Relaxed structures: MnAlGe

The amount of Si in MnAlGe was varied, by putting it in place of one Mn atom in cells of 24 and 12 atoms. In each cell the atoms and the lattice relaxed.

Si substituting for Mn in MnAlGe (P4/nmm), 12.5% Si, spin-polarized, relaxed in PBEsol:
{"group": "I-4m2", "cell": {"a": 7.728, "c": 11.666}, "sites": [["Al", "8i", 0, 0.2437, 0.3664], ["Al", "8i", 0, 0.2584, 0.8419], ["Ge", "8i", 0, 0.2495, 0.624], ["Ge", "8i", 0, 0.2608, 0.1513], ["Mn", "2b", 0, 0, 0.5], ["Mn", "4f", 0, 0.5, 0.0046], ["Mn", "8g", 0.2273, 0.2273, 0], ["Si", "2a", 0, 0, 0]]}

Si substituting for Mn in MnAlGe (P4/nmm), 25% Si, spin-polarized, relaxed in PBEsol:
{"group": "I-42m", "cell": {"a": 5.521, "c": 11.511}, "sites": [["Al", "8i", 0.2458, 0.2458, 0.356], ["Ge", "8i", 0.2405, 0.2405, 0.6377], ["Mn", "2b", 0, 0, 0.5], ["Mn", "4c", 0, 0.5, 0], ["Si", "2a", 0, 0, 0]]}

Si substituting for Mn in MnAlGe (P4/nmm), 25% Si, spin-polarized, relaxed in HSE06 (doubtful):
{"group": "I-42m", "cell": {"a": 5.643, "c": 12.478}, "sites": [["Al", "8i", 0.2498, 0.2498, 0.8475], ["Ge", "8i", 0.2478, 0.2478, 0.1431], ["Mn", "2b", 0, 0, 0.5], ["Mn", "4c", 0, 0.5, 0], ["Si", "2a", 0, 0, 0]]}
